Relaxed structures: GeO2

Biaxial strain was applied to GeO2 in the (100) plane. Positive strain is tensile. The atoms and the rest of the lattice relaxed, so that the only stress is the imposed one.

GeO2 (P41212), +0.8% biaxial strain in the (100) plane, relaxed in HSE06 (VASP):
{"group": "P2_12_12_1", "cell": {"a": 5.088, "b": 5.136, "c": 7.276}, "sites": [["Ge", "4a", 0.0655, 0.687, 0.8745], ["O", "4a", 0.0177, 0.3604, 0.8218], ["O", "4a", 0.1039, 0.2702, 0.4268]]}

GeO2 (P41212), +0.8% biaxial strain in the (100) plane, relaxed in PBEsol (VASP):
{"group": "P2_12_12_1", "cell": {"a": 4.969, "b": 5.02, "c": 7.242}, "sites": [["Ge", "4a", 0.0734, 0.6785, 0.8744], ["O", "4a", 0.0221, 0.3382, 0.8305], ["O", "4a", 0.0823, 0.2745, 0.4188]]}

GeO2 (P41212), +0.8% biaxial strain in the (100) plane, relaxed in r2SCAN (VASP):
{"group": "P2_12_12_1", "cell": {"a": 4.972, "b": 5.021, "c": 7.157}, "sites": [["Ge", "4a", 0.0761, 0.6755, 0.8744], ["O", "4a", 0.0229, 0.3367, 0.831], ["O", "4a", 0.0814, 0.2744, 0.4183]]}

GeO2 (P41212), +1.6% biaxial strain in the (100) plane, relaxed in HSE06 (VASP):
{"group": "P2_12_12_1", "cell": {"a": 5.084, "b": 5.177, "c": 7.333}, "sites": [["Ge", "4a", 0.0642, 0.6902, 0.8741], ["O", "4a", 0.0166, 0.367, 0.819], ["O", "4a", 0.1053, 0.2692, 0.428]]}

GeO2 (P41212), +1.6% biaxial strain in the (100) plane, relaxed in PBEsol (VASP):
{"group": "P2_12_12_1", "cell": {"a": 4.961, "b": 5.06, "c": 7.3}, "sites": [["Ge", "4a", 0.0724, 0.6819, 0.8739], ["O", "4a", 0.0201, 0.345, 0.8282], ["O", "4a", 0.0828, 0.2745, 0.42]]}

GeO2 (P41212), +1.6% biaxial strain in the (100) plane, relaxed in r2SCAN (VASP):
{"group": "P2_12_12_1", "cell": {"a": 4.964, "b": 5.06, "c": 7.214}, "sites": [["Ge", "4a", 0.0748, 0.6791, 0.8739], ["O", "4a", 0.0211, 0.3436, 0.8287], ["O", "4a", 0.0822, 0.2742, 0.4194]]}

GeO2 (P41212), +2.4% biaxial strain in the (100) plane, relaxed in HSE06 (VASP):
{"group": "P2_12_12_1", "cell": {"a": 5.08, "b": 5.217, "c": 7.391}, "sites": [["Ge", "4a", 0.0629, 0.6939, 0.8736], ["O", "4a", 0.016, 0.3741, 0.8159], ["O", "4a", 0.1068, 0.2677, 0.4291]]}

GeO2 (P41212), +2.4% biaxial strain in the (100) plane, relaxed in PBEsol (VASP):
{"group": "P2_12_12_1", "cell": {"a": 4.952, "b": 5.1, "c": 7.357}, "sites": [["Ge", "4a", 0.0714, 0.6853, 0.8734], ["O", "4a", 0.0184, 0.3517, 0.8258], ["O", "4a", 0.0833, 0.2742, 0.4211]]}

GeO2 (P41212), +2.4% biaxial strain in the (100) plane, relaxed in r2SCAN (VASP):
{"group": "P2_12_12_1", "cell": {"a": 4.961, "b": 5.1, "c": 7.27}, "sites": [["Ge", "4a", 0.0733, 0.6829, 0.8735], ["O", "4a", 0.0194, 0.3506, 0.8262], ["O", "4a", 0.0833, 0.2739, 0.4206]]}

GeO2 (P41212), +2.4% biaxial strain in the (100) plane, other dimensions held, relaxed in HSE06 (VASP):
{"group": "P2_12_12_1", "cell": {"a": 5.095, "b": 5.217, "c": 7.391}, "sites": [["Ge", "4a", 0.0623, 0.6942, 0.8738], ["O", "4a", 0.0148, 0.3745, 0.816], ["O", "4a", 0.1084, 0.2684, 0.4297]]}

GeO2 (P41212), +2.4% biaxial strain in the (100) plane, other dimensions held, relaxed in PBEsol (VASP):
{"group": "P2_12_12_1", "cell": {"a": 4.98, "b": 5.1, "c": 7.357}, "sites": [["Ge", "4a", 0.0701, 0.6854, 0.8737], ["O", "4a", 0.0189, 0.3517, 0.8257], ["O", "4a", 0.0868, 0.2734, 0.4218]]}

GeO2 (P41212), +2.4% biaxial strain in the (100) plane, other dimensions held, relaxed in r2SCAN (VASP):
{"group": "P2_12_12_1", "cell": {"a": 4.981, "b": 5.1, "c": 7.27}, "sites": [["Ge", "4a", 0.0726, 0.6832, 0.8737], ["O", "4a", 0.0194, 0.3509, 0.8261], ["O", "4a", 0.0856, 0.2735, 0.4211]]}
